Relaxed structures: InGaAlN3

In InGaAlN3, every In atom was replaced by Sc or Y. Each began in the structure of InGaAlN3, and the atoms and the lattice relaxed within its symmetry.

ScGaAlN3 (P3m1), relaxed in PBEsol:
{"group": "P3m1", "cell": {"a": 3.225, "c": 7.992}, "sites": [["Al", "1a", 0, 0, 0.9943], ["Ga", "1c", "2/3", "1/3", 0.6767], ["N", "1a", 0, 0, 0.2309], ["N", "1b", "1/3", "2/3", 0.595], ["N", "1c", "2/3", "1/3", 0.9221], ["Sc", "1b", "1/3", "2/3", 0.3309]]}

YGaAlN3 (P3m1), unstable to distortion according to a learned potential, relaxed in PBEsol:
{"group": "P3m1", "cell": {"a": 3.304, "c": 8.302}, "sites": [["Al", "1a", 0, 0, 0.9882], ["Ga", "1c", "2/3", "1/3", 0.6851], ["N", "1a", 0, 0, 0.2149], ["N", "1b", "1/3", "2/3", 0.6082], ["N", "1c", "2/3", "1/3", 0.9214], ["Y", "1b", "1/3", "2/3", 0.3322]]}

YGaAlN3 (P3m1), held on the lattice of InGaAlN3, relaxed in PBEsol:
{"group": "P3m1", "cell": {"a": 3.258, "c": 8.081}, "sites": [["Al", "1a", 0, 0, 0.9865], ["Ga", "1c", "2/3", "1/3", 0.684], ["N", "1a", 0, 0, 0.2147], ["N", "1b", "1/3", "2/3", 0.6099], ["N", "1c", "2/3", "1/3", 0.9219], ["Y", "1b", "1/3", "2/3", 0.333]]}
